Crystal record: NaAgBr6 (R-3)

NaAgBr6 was derived from NaAgF6 (R-3) by replacing F by Br.

r2SCAN: meta-GGA DFT (our DFT code), gave the structure
PBEsol: plane-wave DFT (our DFT code), relaxed for itself
PET-MAD-S 1.6: machine-learned potential, relaxed for itself
M11-L: meta-GGA DFT (VASP), at the r2SCAN geometry

Computing times, on virtual CPUs of a shared AMD EPYC server
Method | k-points | One run
r2SCAN (our DFT code) | 7×7×7 | 68 s on 1 CPU
r2SCAN (GPAW) | 7×7×7 | not given
PBEsol (our DFT code) | 7×7×7 | 41 s on 1 CPU
M11-L (VASP) | 7×7×7 | not given
r2SCAN+SOC (our DFT code) | 7×7×7 | 62 s on 2 CPUs
PET-MAD-S 1.6 | n/a | under 1 s on 1 CPU
One run is the wall time to compute the 8-atom cell from scratch, at fixed geometry with those k-points, plus any analysis of its bands, orbitals and charges, which differs between methods.

A machine-learned potential finds that this structure, once disturbed, distorts and gains at least 193 meV per atom. The formation energy's elemental references include the Br2 molecule. M11-L is a meta-GGA of the Minnesota family, with one local exchange at short range and another at long range. The density of states is a broadened average over interpolated bands, and can be 20% or more from the value at the Fermi level itself.

The crystal is trigonal (R-3). Its primitive cell in fractional coordinates:
a, b, c = 7.603, 7.603, 7.603 Å; α, β, γ = 49.81°, 49.81°, 49.81°
Br 0.2864 0.5122 0.928
Br 0.7136 0.4878 0.072
Br 0.5122 0.928 0.2864
Br 0.4878 0.072 0.7136
Br 0.928 0.2864 0.5122
Br 0.072 0.7136 0.4878
Na 0 0 0
Ag 0.5 0.5 0.5

Property | Method and value
Formation energy (eV/atom) | r2SCAN gives −0.457, PBEsol gives −0.419, PET-MAD-S 1.6 gives −0.488
Volume per atom (Å³) | r2SCAN gives 29.48, PBEsol gives 28.46, PET-MAD-S 1.6 gives 29.56
Density of states at E_F (states/eV per atom) | r2SCAN gives 0.76, PBEsol gives 0.83, M11-L gives 1.02
Highest phonon at Γ (cm⁻¹) | PBEsol gives 205, PET-MAD-S 1.6 gives 216

It has no band gap in r2SCAN, and the states at the Fermi level are mainly Br p. Local-orbital PBEsol in the program SIESTA has no result, as it relaxes the crystal to another structure.

At 0 K, PBEsol finds it unstable against strain.